Relaxed structures: GaAl2As3

In GaAl2As3, one As atom in 24 (next to 4 Al) was replaced by Si, P or Ge. All runs used one cell of 48 atoms, in which the atoms and the lattice relaxed.

GaAl2As3 (P63mc), relaxed in r2SCAN+D3(BJ)-ATM:
{"group": "P6_3mc", "cell": {"a": 3.988, "c": 19.694}, "sites": [["Al", "2b", "1/3", "2/3", 0.0001], ["Al", "2b", "1/3", "2/3", 0.3334], ["As", "2b", "1/3", "2/3", 0.125], ["As", "2b", "1/3", "2/3", 0.4583], ["As", "2b", "1/3", "2/3", 0.7919], ["Ga", "2b", "1/3", "2/3", 0.6674]]}

GaAl2As3 (P63mc), relaxed in HISS:
{"group": "P6_3mc", "cell": {"a": 3.988, "c": 19.688}, "sites": [["Al", "2b", "1/3", "2/3", 0.0002], ["Al", "2b", "1/3", "2/3", 0.3334], ["As", "2b", "1/3", "2/3", 0.1252], ["As", "2b", "1/3", "2/3", 0.4583], ["As", "2b", "1/3", "2/3", 0.7918], ["Ga", "2b", "1/3", "2/3", 0.6672]]}

Si substituting for As (next to 4 Al) in GaAl2As3 (P63mc), 1 in 24, spin-polarized, relaxed in r2SCAN:
{"group": "P3m1", "cell": {"a": 7.996, "c": 19.831}, "sites": [["Al", "1a", 0, 0, 0.0004], ["Al", "1a", 0, 0, 0.3344], ["Al", "1c", "2/3", "1/3", 0.4997], ["Al", "1c", "2/3", "1/3", 0.8341], ["Al", "3d", 0.0008, 0.5004, 0.3332], ["Al", "3d", 0.1648, 0.3295, 0.501], ["Al", "3d", 0.1666, 0.3331, 0.8338], ["Al", "3d", 0.5001, 0.0001, 0.0001], ["As", "1a", 0, 0, 0.1248], ["As", "1a", 0, 0, 0.7918], ["As", "1c", "2/3", "1/3", 0.2917], ["As", "1c", "2/3", "1/3", 0.6247], ["As", "1c", "2/3", "1/3", 0.9582], ["As", "3d", 0.0009, 0.5004, 0.458], ["As", "3d", 0.1666, 0.3332, 0.9582], ["As", "3d", 0.1667, 0.3334, 0.2907], ["As", "3d", 0.1675, 0.335, 0.6254], ["As", "3d", 0.5002, 0.0004, 0.7923], ["As", "3d", 0.5002, 0.0004, 0.1243], ["Ga", "1a", 0, 0, 0.6676], ["Ga", "1c", "2/3", "1/3", 0.1674], ["Ga", "3d", 0.1671, 0.3343, 0.1671], ["Ga", "3d", 0.5003, 0.0006, 0.6683], ["Si", "1a", 0, 0, 0.4566]]}

Si substituting for As (next to 4 Al) in GaAl2As3 (P63mc), 1 in 24, spin-polarized, relaxed in PBEsol:
{"group": "P3m1", "cell": {"a": 7.986, "c": 19.809}, "sites": [["Al", "1a", 0, 0, 0.0005], ["Al", "1a", 0, 0, 0.3345], ["Al", "1c", "2/3", "1/3", 0.4996], ["Al", "1c", "2/3", "1/3", 0.8341], ["Al", "3d", 0.0009, 0.5005, 0.3333], ["Al", "3d", 0.1643, 0.3287, 0.5009], ["Al", "3d", 0.1665, 0.333, 0.8338], ["Al", "3d", 0.5001, 0.0001, 0.0001], ["As", "1a", 0, 0, 0.125], ["As", "1a", 0, 0, 0.7915], ["As", "1c", "2/3", "1/3", 0.2916], ["As", "1c", "2/3", "1/3", 0.6247], ["As", "1c", "2/3", "1/3", 0.9582], ["As", "3d", 0.0014, 0.5007, 0.458], ["As", "3d", 0.1666, 0.3331, 0.9581], ["As", "3d", 0.1666, 0.3333, 0.2906], ["As", "3d", 0.1676, 0.3351, 0.6254], ["As", "3d", 0.5002, 0.0004, 0.7921], ["As", "3d", 0.5002, 0.0004, 0.1245], ["Ga", "1a", 0, 0, 0.6674], ["Ga", "1c", "2/3", "1/3", 0.1675], ["Ga", "3d", 0.1672, 0.3344, 0.1671], ["Ga", "3d", 0.5004, 0.0007, 0.6683], ["Si", "1a", 0, 0, 0.4565]]}

Si substituting for As (next to 4 Al) in GaAl2As3 (P63mc), 1 in 24, spin-polarized, relaxed in r2SCAN+D3(BJ)-ATM:
{"group": "P3m1", "cell": {"a": 7.966, "c": 19.759}, "sites": [["Al", "1a", 0, 0, 0.0004], ["Al", "1a", 0, 0, 0.3343], ["Al", "1c", "2/3", "1/3", 0.4997], ["Al", "1c", "2/3", "1/3", 0.8341], ["Al", "3d", 0.0009, 0.5004, 0.3332], ["Al", "3d", 0.1647, 0.3295, 0.5009], ["Al", "3d", 0.1665, 0.3331, 0.8338], ["Al", "3d", 0.5001, 0.0001, 0.0001], ["As", "1a", 0, 0, 0.1248], ["As", "1a", 0, 0, 0.7918], ["As", "1c", "2/3", "1/3", 0.2917], ["As", "1c", "2/3", "1/3", 0.6247], ["As", "1c", "2/3", "1/3", 0.9582], ["As", "3d", 0.001, 0.5005, 0.458], ["As", "3d", 0.1666, 0.3332, 0.9581], ["As", "3d", 0.1667, 0.3334, 0.2907], ["As", "3d", 0.1675, 0.335, 0.6254], ["As", "3d", 0.5002, 0.0003, 0.7923], ["As", "3d", 0.5002, 0.0004, 0.1243], ["Ga", "1a", 0, 0, 0.6676], ["Ga", "1c", "2/3", "1/3", 0.1674], ["Ga", "3d", 0.1671, 0.3343, 0.1671], ["Ga", "3d", 0.5003, 0.0006, 0.6683], ["Si", "1a", 0, 0, 0.4566]]}

P substituting for As (next to 4 Al) in GaAl2As3 (P63mc), 1 in 24, relaxed in r2SCAN:
{"group": "P3m1", "cell": {"a": 7.994, "c": 19.734}, "sites": [["Al", "1a", 0, 0, 0], ["Al", "1a", 0, 0, 0.3368], ["Al", "1c", "2/3", "1/3", 0.4996], ["Al", "1c", "2/3", "1/3", 0.8331], ["Al", "3d", 0.0001, 0.5, 0.0004], ["Al", "3d", 0.1635, 0.327, 0.499], ["Al", "3d", 0.1669, 0.3337, 0.8333], ["Al", "3d", 0.5001, 0.0002, 0.3336], ["As", "1a", 0, 0, 0.125], ["As", "1a", 0, 0, 0.792], ["As", "1c", "2/3", "1/3", 0.2919], ["As", "1c", "2/3", "1/3", 0.6245], ["As", "1c", "2/3", "1/3", 0.9583], ["As", "3d", 0.0001, 0.5001, 0.7913], ["As", "3d", 0.0003, 0.5002, 0.4583], ["As", "3d", 0.0004, 0.5002, 0.1254], ["As", "3d", 0.1659, 0.3319, 0.2928], ["As", "3d", 0.1661, 0.3322, 0.6241], ["As", "3d", 0.1668, 0.3335, 0.9583], ["Ga", "1a", 0, 0, 0.6676], ["Ga", "1c", "2/3", "1/3", 0.1675], ["Ga", "3d", 0.0002, 0.5001, 0.6665], ["Ga", "3d", 0.1662, 0.3325, 0.168], ["P", "1a", 0, 0, 0.4586]]}

P substituting for As (next to 4 Al) in GaAl2As3 (P63mc), 1 in 24, relaxed in PBEsol:
{"group": "P3m1", "cell": {"a": 7.987, "c": 19.704}, "sites": [["Al", "1a", 0, 0, 0.337], ["Al", "1a", 0, 0, 0.9999], ["Al", "1c", "2/3", "1/3", 0.4996], ["Al", "1c", "2/3", "1/3", 0.833], ["Al", "3d", 0.0001, 0.5, 0.0004], ["Al", "3d", 0.1633, 0.3267, 0.499], ["Al", "3d", 0.1669, 0.3338, 0.8332], ["Al", "3d", 0.5001, 0.0002, 0.3335], ["As", "1a", 0, 0, 0.1251], ["As", "1a", 0, 0, 0.792], ["As", "1c", "2/3", "1/3", 0.2918], ["As", "1c", "2/3", "1/3", 0.6246], ["As", "1c", "2/3", "1/3", 0.9583], ["As", "3d", 0.0001, 0.5001, 0.7911], ["As", "3d", 0.0005, 0.5002, 0.1257], ["As", "3d", 0.0005, 0.5003, 0.4584], ["As", "3d", 0.1658, 0.3317, 0.2928], ["As", "3d", 0.166, 0.332, 0.6242], ["As", "3d", 0.1668, 0.3336, 0.9583], ["Ga", "1a", 0, 0, 0.6676], ["Ga", "1c", "2/3", "1/3", 0.1674], ["Ga", "3d", 0.0002, 0.5001, 0.6664], ["Ga", "3d", 0.1662, 0.3323, 0.168], ["P", "1a", 0, 0, 0.4587]]}

P substituting for As (next to 4 Al) in GaAl2As3 (P63mc), 1 in 24, relaxed in r2SCAN+D3(BJ)-ATM:
{"group": "P3m1", "cell": {"a": 7.964, "c": 19.663}, "sites": [["Al", "1a", 0, 0, 0], ["Al", "1a", 0, 0, 0.3368], ["Al", "1c", "2/3", "1/3", 0.4996], ["Al", "1c", "2/3", "1/3", 0.8331], ["Al", "3d", 0.0001, 0.5, 0.0004], ["Al", "3d", 0.1635, 0.327, 0.499], ["Al", "3d", 0.1669, 0.3337, 0.8333], ["Al", "3d", 0.5001, 0.0002, 0.3336], ["As", "1a", 0, 0, 0.125], ["As", "1a", 0, 0, 0.792], ["As", "1c", "2/3", "1/3", 0.2919], ["As", "1c", "2/3", "1/3", 0.6245], ["As", "1c", "2/3", "1/3", 0.9582], ["As", "3d", 0.0001, 0.5001, 0.7913], ["As", "3d", 0.0004, 0.5002, 0.4583], ["As", "3d", 0.0004, 0.5002, 0.1255], ["As", "3d", 0.1659, 0.3318, 0.2928], ["As", "3d", 0.1661, 0.3322, 0.6241], ["As", "3d", 0.1668, 0.3335, 0.9582], ["Ga", "1a", 0, 0, 0.6676], ["Ga", "1c", "2/3", "1/3", 0.1674], ["Ga", "3d", 0.0002, 0.5001, 0.6665], ["Ga", "3d", 0.1662, 0.3325, 0.1681], ["P", "1a", 0, 0, 0.4586]]}

P substituting for As (next to 4 Al) in GaAl2As3 (P63mc), 1 in 24, relaxed in HSE06:
{"group": "P3m1", "cell": {"a": 8.007, "c": 19.747}, "sites": [["Al", "1a", 0, 0, 0.337], ["Al", "1a", 0, 0, 0.9999], ["Al", "1c", "2/3", "1/3", 0.4995], ["Al", "1c", "2/3", "1/3", 0.8331], ["Al", "3d", 0.0001, 0.5, 0.0003], ["Al", "3d", 0.1634, 0.3267, 0.4989], ["Al", "3d", 0.1669, 0.3337, 0.8333], ["Al", "3d", 0.5001, 0.0002, 0.3336], ["As", "1a", 0, 0, 0.125], ["As", "1a", 0, 0, 0.7922], ["As", "1c", "2/3", "1/3", 0.292], ["As", "1c", "2/3", "1/3", 0.6244], ["As", "1c", "2/3", "1/3", 0.9583], ["As", "3d", 0.0001, 0.5001, 0.7914], ["As", "3d", 0.0004, 0.5002, 0.4584], ["As", "3d", 0.0004, 0.5002, 0.1254], ["As", "3d", 0.1659, 0.3318, 0.293], ["As", "3d", 0.166, 0.3321, 0.6241], ["As", "3d", 0.1668, 0.3336, 0.9583], ["Ga", "1a", 0, 0, 0.6675], ["Ga", "1c", "2/3", "1/3", 0.1673], ["Ga", "3d", 0.0002, 0.5001, 0.6663], ["Ga", "3d", 0.1662, 0.3324, 0.1679], ["P", "1a", 0, 0, 0.4587]]}

P substituting for As (next to 4 Al) in GaAl2As3 (P63mc), 1 in 24, relaxed in HISS:
{"group": "P3m1", "cell": {"a": 7.963, "c": 19.656}, "sites": [["Al", "1a", 0, 0, 0.0001], ["Al", "1a", 0, 0, 0.3368], ["Al", "1c", "2/3", "1/3", 0.4997], ["Al", "1c", "2/3", "1/3", 0.833], ["Al", "3d", 0.0001, 0.5, 0.0004], ["Al", "3d", 0.1635, 0.3269, 0.499], ["Al", "3d", 0.1669, 0.3337, 0.8332], ["Al", "3d", 0.5001, 0.0002, 0.3335], ["As", "1a", 0, 0, 0.1252], ["As", "1a", 0, 0, 0.7919], ["As", "1c", "2/3", "1/3", 0.2918], ["As", "1c", "2/3", "1/3", 0.6247], ["As", "1c", "2/3", "1/3", 0.9583], ["As", "3d", 0.0001, 0.5001, 0.7912], ["As", "3d", 0.0003, 0.5002, 0.4583], ["As", "3d", 0.0004, 0.5002, 0.1257], ["As", "3d", 0.1659, 0.3319, 0.2927], ["As", "3d", 0.1661, 0.3321, 0.6243], ["As", "3d", 0.1668, 0.3335, 0.9583], ["Ga", "1a", 0, 0, 0.6675], ["Ga", "1c", "2/3", "1/3", 0.1673], ["Ga", "3d", 0.0002, 0.5001, 0.6664], ["Ga", "3d", 0.1662, 0.3325, 0.1679], ["P", "1a", 0, 0, 0.4587]]}

Ge substituting for As (next to 4 Al) in GaAl2As3 (P63mc), 1 in 24, spin-polarized, relaxed in r2SCAN:
{"group": "P3m1", "cell": {"a": 7.998, "c": 19.841}, "sites": [["Al", "1a", 0, 0, 0.0004], ["Al", "1a", 0, 0, 0.3331], ["Al", "1c", "2/3", "1/3", 0.5], ["Al", "1c", "2/3", "1/3", 0.8342], ["Al", "3d", 0.0008, 0.5004, 0.333], ["Al", "3d", 0.1658, 0.3315, 0.5015], ["Al", "3d", 0.1665, 0.333, 0.8338], ["Al", "3d", 0.5001, 0.0001, 0], ["As", "1a", 0, 0, 0.1248], ["As", "1a", 0, 0, 0.7918], ["As", "1c", "2/3", "1/3", 0.2916], ["As", "1c", "2/3", "1/3", 0.625], ["As", "1c", "2/3", "1/3", 0.9582], ["As", "3d", 0.0006, 0.5003, 0.4579], ["As", "3d", 0.1666, 0.3331, 0.9582], ["As", "3d", 0.167, 0.3339, 0.2905], ["As", "3d", 0.1676, 0.3352, 0.6257], ["As", "3d", 0.5002, 0.0004, 0.7925], ["As", "3d", 0.5002, 0.0005, 0.1242], ["Ga", "1a", 0, 0, 0.6676], ["Ga", "1c", "2/3", "1/3", 0.1673], ["Ga", "3d", 0.1672, 0.3345, 0.1669], ["Ga", "3d", 0.5004, 0.0007, 0.6686], ["Ge", "1a", 0, 0, 0.456]]}

Ge substituting for As (next to 4 Al) in GaAl2As3 (P63mc), 1 in 24, spin-polarized, relaxed in PBEsol:
{"group": "P3m1", "cell": {"a": 7.99, "c": 19.817}, "sites": [["Al", "1a", 0, 0, 0.0006], ["Al", "1a", 0, 0, 0.333], ["Al", "1c", "2/3", "1/3", 0.4999], ["Al", "1c", "2/3", "1/3", 0.8342], ["Al", "3d", 0.0008, 0.5004, 0.3332], ["Al", "3d", 0.1654, 0.3308, 0.5014], ["Al", "3d", 0.1665, 0.3329, 0.8338], ["Al", "3d", 0.5001, 0.0001, 0], ["As", "1a", 0, 0, 0.125], ["As", "1a", 0, 0, 0.7915], ["As", "1c", "2/3", "1/3", 0.2916], ["As", "1c", "2/3", "1/3", 0.625], ["As", "1c", "2/3", "1/3", 0.9582], ["As", "3d", 0.0011, 0.5005, 0.458], ["As", "3d", 0.1665, 0.3331, 0.9582], ["As", "3d", 0.167, 0.3339, 0.2904], ["As", "3d", 0.1677, 0.3354, 0.6257], ["As", "3d", 0.5002, 0.0004, 0.7924], ["As", "3d", 0.5003, 0.0006, 0.1243], ["Ga", "1a", 0, 0, 0.6674], ["Ga", "1c", "2/3", "1/3", 0.1674], ["Ga", "3d", 0.1673, 0.3347, 0.1668], ["Ga", "3d", 0.5004, 0.0008, 0.6686], ["Ge", "1a", 0, 0, 0.456]]}

Ge substituting for As (next to 4 Al) in GaAl2As3 (P63mc), 1 in 24, spin-polarized, relaxed in r2SCAN+D3(BJ)-ATM:
{"group": "P3m1", "cell": {"a": 7.968, "c": 19.771}, "sites": [["Al", "1a", 0, 0, 0.0004], ["Al", "1a", 0, 0, 0.333], ["Al", "1c", "2/3", "1/3", 0.5], ["Al", "1c", "2/3", "1/3", 0.8342], ["Al", "3d", 0.0008, 0.5004, 0.3331], ["Al", "3d", 0.1657, 0.3314, 0.5015], ["Al", "3d", 0.1665, 0.333, 0.8339], ["Al", "3d", 0.5001, 0.0001, 0], ["As", "1a", 0, 0, 0.1248], ["As", "1a", 0, 0, 0.7918], ["As", "1c", "2/3", "1/3", 0.2916], ["As", "1c", "2/3", "1/3", 0.6249], ["As", "1c", "2/3", "1/3", 0.9582], ["As", "3d", 0.0007, 0.5004, 0.4579], ["As", "3d", 0.1666, 0.3331, 0.9581], ["As", "3d", 0.167, 0.3339, 0.2904], ["As", "3d", 0.1676, 0.3352, 0.6257], ["As", "3d", 0.5002, 0.0004, 0.7925], ["As", "3d", 0.5002, 0.0005, 0.1242], ["Ga", "1a", 0, 0, 0.6676], ["Ga", "1c", "2/3", "1/3", 0.1673], ["Ga", "3d", 0.1673, 0.3345, 0.1669], ["Ga", "3d", 0.5004, 0.0007, 0.6686], ["Ge", "1a", 0, 0, 0.4559]]}
